Relaxed structures: WV2O6

In WV2O6, one O atom in 24 (site 1 of 2) was replaced by P or Cl. All runs used one cell of 36 atoms, in which the atoms and the lattice relaxed.

WV2O6 (P42/mnm), spin-polarized, relaxed in r2SCAN+rVV10:
{"group": "P4_2/mnm", "cell": {"a": 4.611, "c": 8.837}, "sites": [["O", "4f", 0.2047, 0.7953, 0.5], ["O", "8j", 0.2, 0.8, 0.1606], ["V", "4e", 0, 0, 0.3333], ["W", "2a", 0, 0, 0]]}

WV2O6 (P42/mnm), spin-polarized, relaxed in HSEsol:
{"group": "P4_2/mnm", "cell": {"a": 4.573, "c": 8.903}, "sites": [["O", "4f", 0.2061, 0.7939, 0.5], ["O", "8j", 0.1976, 0.8024, 0.1589], ["V", "4e", 0, 0, 0.3331], ["W", "2a", 0, 0, 0]]}

P substituting for O (site 1 of 2) in WV2O6 (P42/mnm), 1 in 24, spin-polarized, relaxed in r2SCAN:
{"group": "Imm2", "cell": {"a": 6.561, "b": 17.682, "c": 6.766}, "sites": [["O", "2a", 0, 0, 0.3315], ["O", "2b", 0, 0.5, 0.2891], ["O", "2b", 0, 0.5, 0.7067], ["O", "4d", 0, 0.173, 0.695], ["O", "4d", 0, 0.1776, 0.2859], ["O", "4d", 0, 0.3316, 0.6853], ["O", "4d", 0, 0.3344, 0.3052], ["O", "8e", 0.1943, 0.4183, 0.992], ["O", "8e", 0.1969, 0.0801, 0.0238], ["O", "8e", 0.2045, 0.2523, 0.9921], ["P", "2a", 0, 0, 0.7121], ["V", "4d", 0, 0.0933, 0.4963], ["V", "4d", 0, 0.1698, 0.9969], ["V", "4d", 0, 0.3303, 0.9912], ["V", "4d", 0, 0.4209, 0.4976], ["W", "2a", 0, 0, 0.0522], ["W", "2b", 0, 0.5, 0.99], ["W", "4d", 0, 0.2523, 0.4901]]}

P substituting for O (site 1 of 2) in WV2O6 (P42/mnm), 1 in 24, spin-polarized, relaxed in PBEsol (doubtful):
{"group": "Imm2", "cell": {"a": 6.546, "b": 16.977, "c": 6.756}, "sites": [["O", "2a", 0, 0, 0.6726], ["O", "2b", 0, 0.5, 0.2974], ["O", "2b", 0, 0.5, 0.7133], ["O", "4d", 0, 0.1706, 0.291], ["O", "4d", 0, 0.1737, 0.7202], ["O", "4d", 0, 0.3352, 0.2939], ["O", "4d", 0, 0.3375, 0.7138], ["O", "8e", 0.2033, 0.0836, 0.9841], ["O", "8e", 0.2046, 0.2527, 0.0046], ["O", "8e", 0.2099, 0.4157, 0.012], ["P", "2a", 0, 0, 0.293], ["V", "4d", 0, 0.1012, 0.5006], ["V", "4d", 0, 0.1686, 0.9966], ["V", "4d", 0, 0.3379, 0.0048], ["V", "4d", 0, 0.4138, 0.5047], ["W", "2a", 0, 0, 0.9481], ["W", "2b", 0, 0.5, 0.0118], ["W", "4d", 0, 0.2547, 0.5048]]}

P substituting for O (site 1 of 2) in WV2O6 (P42/mnm), 1 in 24, spin-polarized, relaxed in r2SCAN+rVV10:
{"group": "Imm2", "cell": {"a": 6.539, "b": 17.649, "c": 6.741}, "sites": [["O", "2a", 0, 0, 0.6681], ["O", "2b", 0, 0.5, 0.294], ["O", "2b", 0, 0.5, 0.7113], ["O", "4d", 0, 0.1729, 0.3038], ["O", "4d", 0, 0.1774, 0.7147], ["O", "4d", 0, 0.3317, 0.3134], ["O", "4d", 0, 0.3346, 0.6958], ["O", "8e", 0.1952, 0.4182, 0.0086], ["O", "8e", 0.1974, 0.0804, 0.9761], ["O", "8e", 0.2044, 0.2522, 0.0077], ["P", "2a", 0, 0, 0.288], ["V", "4d", 0, 0.0936, 0.5043], ["V", "4d", 0, 0.1696, 0.0035], ["V", "4d", 0, 0.3306, 0.0085], ["V", "4d", 0, 0.4207, 0.5025], ["W", "2a", 0, 0, 0.948], ["W", "2b", 0, 0.5, 0.0099], ["W", "4d", 0, 0.2523, 0.5094]]}

Cl substituting for O (site 1 of 2) in WV2O6 (P42/mnm), 1 in 24, spin-polarized, relaxed in r2SCAN:
{"group": "Imm2", "cell": {"a": 6.543, "b": 17.756, "c": 6.751}, "sites": [["Cl", "2a", 0, 0, 0.2907], ["O", "2a", 0, 0, 0.6725], ["O", "2b", 0, 0.5, 0.294], ["O", "2b", 0, 0.5, 0.7111], ["O", "4d", 0, 0.174, 0.303], ["O", "4d", 0, 0.176, 0.7116], ["O", "4d", 0, 0.3325, 0.3133], ["O", "4d", 0, 0.3338, 0.694], ["O", "8e", 0.1945, 0.0785, 0.9817], ["O", "8e", 0.196, 0.4184, 0.0082], ["O", "8e", 0.205, 0.2528, 0.0055], ["V", "4d", 0, 0.0972, 0.5122], ["V", "4d", 0, 0.1696, 0.0042], ["V", "4d", 0, 0.3313, 0.0055], ["V", "4d", 0, 0.4222, 0.5037], ["W", "2a", 0, 0, 0.9399], ["W", "2b", 0, 0.5, 0.0072], ["W", "4d", 0, 0.2542, 0.504]]}

Cl substituting for O (site 1 of 2) in WV2O6 (P42/mnm), 1 in 24, spin-polarized, relaxed in PBEsol (doubtful):
{"group": "Imm2", "cell": {"a": 6.51, "b": 17.131, "c": 6.751}, "sites": [["Cl", "2a", 0, 0, 0.2922], ["O", "2a", 0, 0, 0.6742], ["O", "2b", 0, 0.5, 0.293], ["O", "2b", 0, 0.5, 0.7153], ["O", "4d", 0, 0.1705, 0.2892], ["O", "4d", 0, 0.1725, 0.7201], ["O", "4d", 0, 0.3356, 0.3011], ["O", "4d", 0, 0.3372, 0.7047], ["O", "8e", 0.2006, 0.0811, 0.9871], ["O", "8e", 0.2027, 0.2528, 0.0044], ["O", "8e", 0.2134, 0.4165, 0.0088], ["V", "4d", 0, 0.1039, 0.5071], ["V", "4d", 0, 0.1688, 0.0016], ["V", "4d", 0, 0.3373, 0.0067], ["V", "4d", 0, 0.4178, 0.5053], ["W", "2a", 0, 0, 0.9401], ["W", "2b", 0, 0.5, 0.0072], ["W", "4d", 0, 0.2511, 0.5026]]}

Cl substituting for O (site 1 of 2) in WV2O6 (P42/mnm), 1 in 24, spin-polarized, relaxed in r2SCAN+rVV10:
{"group": "Imm2", "cell": {"a": 6.521, "b": 17.723, "c": 6.726}, "sites": [["Cl", "2a", 0, 0, 0.2904], ["O", "2a", 0, 0, 0.6715], ["O", "2b", 0, 0.5, 0.2943], ["O", "2b", 0, 0.5, 0.7115], ["O", "4d", 0, 0.1739, 0.3023], ["O", "4d", 0, 0.1759, 0.7122], ["O", "4d", 0, 0.3328, 0.3124], ["O", "4d", 0, 0.3341, 0.6951], ["O", "8e", 0.1952, 0.0786, 0.9817], ["O", "8e", 0.197, 0.4183, 0.0084], ["O", "8e", 0.2048, 0.2527, 0.0054], ["V", "4d", 0, 0.0974, 0.5122], ["V", "4d", 0, 0.1694, 0.0043], ["V", "4d", 0, 0.3317, 0.0054], ["V", "4d", 0, 0.422, 0.5039], ["W", "2a", 0, 0, 0.9398], ["W", "2b", 0, 0.5, 0.0072], ["W", "4d", 0, 0.2542, 0.504]]}
